Relaxed structures: Ba3Ti2SnO9

A uniaxial stress strained Ba3Ti2SnO9 along [001]. Positive strain is tensile. Indices refer to the conventional cell of the ordered crystal (Amm2). On the cubic axes of the simpler crystal in which Ti and Sn aren't told apart, [001] is of the type <110>. The atoms and the rest of the lattice relaxed, so that the only stress is the imposed one.

Ba3Ti2SnO9 (Amm2), unstable to distortion according to a learned potential, relaxed in PBE (VASP):
{"group": "Amm2", "cell": {"a": 4.081, "b": 17.29, "c": 5.768}, "sites": [["Ba", "2a", 0, 0, 0.3271], ["Ba", "4d", 0, 0.1699, 0.8361], ["O", "2a", 0, 0, 0.8225], ["O", "4d", 0, 0.1688, 0.3278], ["O", "4e", 0.5, 0.0858, 0.569], ["O", "4e", 0.5, 0.0866, 0.0841], ["O", "4e", 0.5, 0.2483, 0.572], ["Sn", "2b", 0.5, 0, 0.8318], ["Ti", "4e", 0.5, 0.1672, 0.3401]]}

Ba3Ti2SnO9 (Amm2), +0.8% uniaxial strain along [001], relaxed in PBE (VASP):
{"group": "Amm2", "cell": {"a": 4.07, "b": 17.298, "c": 5.815}, "sites": [["Ba", "2a", 0, 0, 0.3265], ["Ba", "4d", 0, 0.1701, 0.8388], ["O", "2a", 0, 0, 0.8198], ["O", "4d", 0, 0.1685, 0.3269], ["O", "4e", 0.5, 0.0855, 0.5682], ["O", "4e", 0.5, 0.0865, 0.0831], ["O", "4e", 0.5, 0.2476, 0.5694], ["Sn", "2b", 0.5, 0, 0.8328], ["Ti", "4e", 0.5, 0.1668, 0.3439]]}

Ba3Ti2SnO9 (Amm2), +1.6% uniaxial strain along [001], relaxed in PBE (VASP):
{"group": "Amm2", "cell": {"a": 4.059, "b": 17.319, "c": 5.861}, "sites": [["Ba", "2a", 0, 0, 0.326], ["Ba", "4d", 0, 0.1702, 0.8419], ["O", "2a", 0, 0, 0.8166], ["O", "4d", 0, 0.1682, 0.3257], ["O", "4e", 0.5, 0.0852, 0.5676], ["O", "4e", 0.5, 0.0864, 0.0818], ["O", "4e", 0.5, 0.2468, 0.5666], ["Sn", "2b", 0.5, 0, 0.8339], ["Ti", "4e", 0.5, 0.1661, 0.3479]]}

Ba3Ti2SnO9 (Amm2), +2.4% uniaxial strain along [001], relaxed in PBE (VASP):
{"group": "Amm2", "cell": {"a": 4.048, "b": 17.337, "c": 5.907}, "sites": [["Ba", "2a", 0, 0, 0.3257], ["Ba", "4d", 0, 0.1705, 0.8446], ["O", "2a", 0, 0, 0.8139], ["O", "4d", 0, 0.1679, 0.3246], ["O", "4e", 0.5, 0.085, 0.5672], ["O", "4e", 0.5, 0.0862, 0.0809], ["O", "4e", 0.5, 0.2462, 0.5645], ["Sn", "2b", 0.5, 0, 0.8348], ["Ti", "4e", 0.5, 0.1656, 0.3508]]}

Ba3Ti2SnO9 (Amm2), +2.4% uniaxial strain along [001], other dimensions held, relaxed in PBE (VASP):
{"group": "Amm2", "cell": {"a": 4.081, "b": 17.291, "c": 5.907}, "sites": [["Ba", "2a", 0, 0, 0.3257], ["Ba", "4d", 0, 0.1704, 0.8445], ["O", "2a", 0, 0, 0.8155], ["O", "4d", 0, 0.1679, 0.3253], ["O", "4e", 0.5, 0.0848, 0.5669], ["O", "4e", 0.5, 0.0863, 0.0808], ["O", "4e", 0.5, 0.2463, 0.5641], ["Sn", "2b", 0.5, 0, 0.8345], ["Ti", "4e", 0.5, 0.1656, 0.3504]]}
